Relaxed structures: GaAlNAs

The amount of C in GaAlNAs was varied, by putting it in place of one N atom in cells of 32 and 16 atoms. In each cell the atoms and the lattice relaxed.

C substituting for N in GaAlNAs (Pmm2), 12.5% C, relaxed in PBE (VASP):
{"group": "Fmm2", "cell": {"a": 13.887, "b": 14.674, "c": 10.459}, "sites": [["Al", "8d", 0.124, 0, 0.0938], ["Al", "8d", 0.128, 0, 0.5973], ["Al", "16e", 0.1248, 0.2498, 0.5932], ["As", "16e", 0.1233, 0.1257, 0.2428], ["As", "16e", 0.127, 0.1257, 0.7463], ["C", "4a", 0, 0, 0.508], ["Ga", "8c", 0, 0.1199, 0.4081], ["Ga", "8c", 0, 0.1258, 0.9036], ["Ga", "16e", 0.2485, 0.1252, 0.4051], ["N", "4a", 0, 0, 0.0044], ["N", "8b", 0.25, 0.25, 0.0058], ["N", "8c", 0, 0.2499, 0.0048], ["N", "8d", 0.2482, 0, 0.0057]]}

C substituting for N in GaAlNAs (Pmm2), 25% C, relaxed in PBE (VASP):
16
Lattice="0 -6.8123 0 -3.6642 -3.4062 -5.3552 3.6642 3.4062 -5.3552" pbc="T T T"
As 0.003 -5.06 -9.297
As 0.003 -1.752 -9.297
Al -1.832 -8.511 -7.699
Al -1.832 -5.114 -7.699
Al 1.832 -5.08 -7.724
Al 1.832 -1.733 -7.724
C 1.832 0 -6.771
N -1.832 -6.812 -6.742
N -1.832 -3.406 -6.727
N 1.832 -3.406 -6.727
Ga 0.074 0 -5.754
Ga 0.014 -3.406 -5.653
As -0.003 -5.158 -3.942
As -0.003 -1.654 -3.942
Ga -0.074 -3.406 -0.398
Ga -0.014 -6.812 -0.298
